Relaxed structures: CoAg4Cu5

In CoAg4Cu5, every Ag atom was replaced by In or Au. Each began in the structure of CoAg4Cu5, and the atoms and the lattice relaxed within its symmetry.

CoAg4Cu5 (P3m1), spin-polarized, relaxed in SOGGA (VASP):
{"group": "P3m1", "cell": {"a": 2.68, "c": 21.552}, "sites": [["Ag", "1a", 0, 0, 0.1457], ["Ag", "1c", "2/3", "1/3", 0.0322], ["Ag", "1c", "2/3", "1/3", 0.2593], ["Ag", "1c", "2/3", "1/3", 0.4635], ["Co", "1a", 0, 0, 0.5661], ["Cu", "1a", 0, 0, 0.3613], ["Cu", "1a", 0, 0, 0.7475], ["Cu", "1a", 0, 0, 0.9297], ["Cu", "1c", "2/3", "1/3", 0.656], ["Cu", "1c", "2/3", "1/3", 0.8387]]}

CoIn4Cu5 (P3m1), spin-polarized, unstable to distortion according to a learned potential, relaxed in PBEsol (GPAW):
{"group": "P3m1", "cell": {"a": 2.96, "c": 21.621}, "sites": [["Co", "1a", 0, 0, 0.5761], ["Cu", "1a", 0, 0, 0.3843], ["Cu", "1a", 0, 0, 0.7398], ["Cu", "1a", 0, 0, 0.9053], ["Cu", "1c", "2/3", "1/3", 0.6571], ["Cu", "1c", "2/3", "1/3", 0.8225], ["In", "1a", 0, 0, 0.1439], ["In", "1c", "2/3", "1/3", 0.0059], ["In", "1c", "2/3", "1/3", 0.2822], ["In", "1c", "2/3", "1/3", 0.483]]}

CoIn4Cu5 (P3m1), spin-polarized, unstable to distortion according to a learned potential, relaxed in SOGGA (VASP):
{"group": "P3m1", "cell": {"a": 2.944, "c": 21.582}, "sites": [["Co", "1a", 0, 0, 0.5764], ["Cu", "1a", 0, 0, 0.3838], ["Cu", "1a", 0, 0, 0.7399], ["Cu", "1a", 0, 0, 0.9055], ["Cu", "1c", "2/3", "1/3", 0.6573], ["Cu", "1c", "2/3", "1/3", 0.8227], ["In", "1a", 0, 0, 0.1437], ["In", "1c", "2/3", "1/3", 0.0063], ["In", "1c", "2/3", "1/3", 0.2816], ["In", "1c", "2/3", "1/3", 0.4828]]}

CoAu4Cu5 (P3m1), spin-polarized, relaxed in PBEsol (GPAW):
{"group": "P3m1", "cell": {"a": 2.747, "c": 21.6}, "sites": [["Au", "1a", 0, 0, 0.1455], ["Au", "1c", "2/3", "1/3", 0.0269], ["Au", "1c", "2/3", "1/3", 0.264], ["Au", "1c", "2/3", "1/3", 0.4665], ["Co", "1a", 0, 0, 0.5679], ["Cu", "1a", 0, 0, 0.3648], ["Cu", "1a", 0, 0, 0.7464], ["Cu", "1a", 0, 0, 0.9254], ["Cu", "1c", "2/3", "1/3", 0.6565], ["Cu", "1c", "2/3", "1/3", 0.8361]]}

CoAu4Cu5 (P3m1), spin-polarized, relaxed in SOGGA (VASP):
{"group": "P3m1", "cell": {"a": 2.718, "c": 21.525}, "sites": [["Au", "1a", 0, 0, 0.1459], ["Au", "1c", "2/3", "1/3", 0.0281], ["Au", "1c", "2/3", "1/3", 0.2635], ["Au", "1c", "2/3", "1/3", 0.4657], ["Co", "1a", 0, 0, 0.5668], ["Cu", "1a", 0, 0, 0.3642], ["Cu", "1a", 0, 0, 0.7464], ["Cu", "1a", 0, 0, 0.9268], ["Cu", "1c", "2/3", "1/3", 0.6559], ["Cu", "1c", "2/3", "1/3", 0.8368]]}

CoIn4Cu5 (P3m1), held on the lattice of CoAg4Cu5, spin-polarized, relaxed in r2SCAN (VASP):
{"group": "P3m1", "cell": {"a": 2.716, "c": 21.897}, "sites": [["Co", "1a", 0, 0, 0.5749], ["Cu", "1a", 0, 0, 0.3775], ["Cu", "1a", 0, 0, 0.7429], ["Cu", "1a", 0, 0, 0.9111], ["Cu", "1c", "2/3", "1/3", 0.6589], ["Cu", "1c", "2/3", "1/3", 0.8269], ["In", "1a", 0, 0, 0.1432], ["In", "1c", "2/3", "1/3", 0.0117], ["In", "1c", "2/3", "1/3", 0.276], ["In", "1c", "2/3", "1/3", 0.477]]}

CoIn4Cu5 (P3m1), held on the lattice of CoAg4Cu5, spin-polarized, relaxed in PBEsol (GPAW):
{"group": "P3m1", "cell": {"a": 2.693, "c": 21.67}, "sites": [["Co", "1a", 0, 0, 0.5723], ["Cu", "1a", 0, 0, 0.3774], ["Cu", "1a", 0, 0, 0.7423], ["Cu", "1a", 0, 0, 0.9129], ["Cu", "1c", "2/3", "1/3", 0.6567], ["Cu", "1c", "2/3", "1/3", 0.8276], ["In", "1a", 0, 0, 0.1442], ["In", "1c", "2/3", "1/3", 0.0138], ["In", "1c", "2/3", "1/3", 0.2756], ["In", "1c", "2/3", "1/3", 0.4772]]}

CoIn4Cu5 (P3m1), held on the lattice of CoAg4Cu5, spin-polarized, relaxed in SOGGA (VASP):
{"group": "P3m1", "cell": {"a": 2.68, "c": 21.553}, "sites": [["Co", "1a", 0, 0, 0.5726], ["Cu", "1a", 0, 0, 0.3772], ["Cu", "1a", 0, 0, 0.7424], ["Cu", "1a", 0, 0, 0.9128], ["Cu", "1c", "2/3", "1/3", 0.6569], ["Cu", "1c", "2/3", "1/3", 0.8276], ["In", "1a", 0, 0, 0.1441], ["In", "1c", "2/3", "1/3", 0.0138], ["In", "1c", "2/3", "1/3", 0.2753], ["In", "1c", "2/3", "1/3", 0.4773]]}
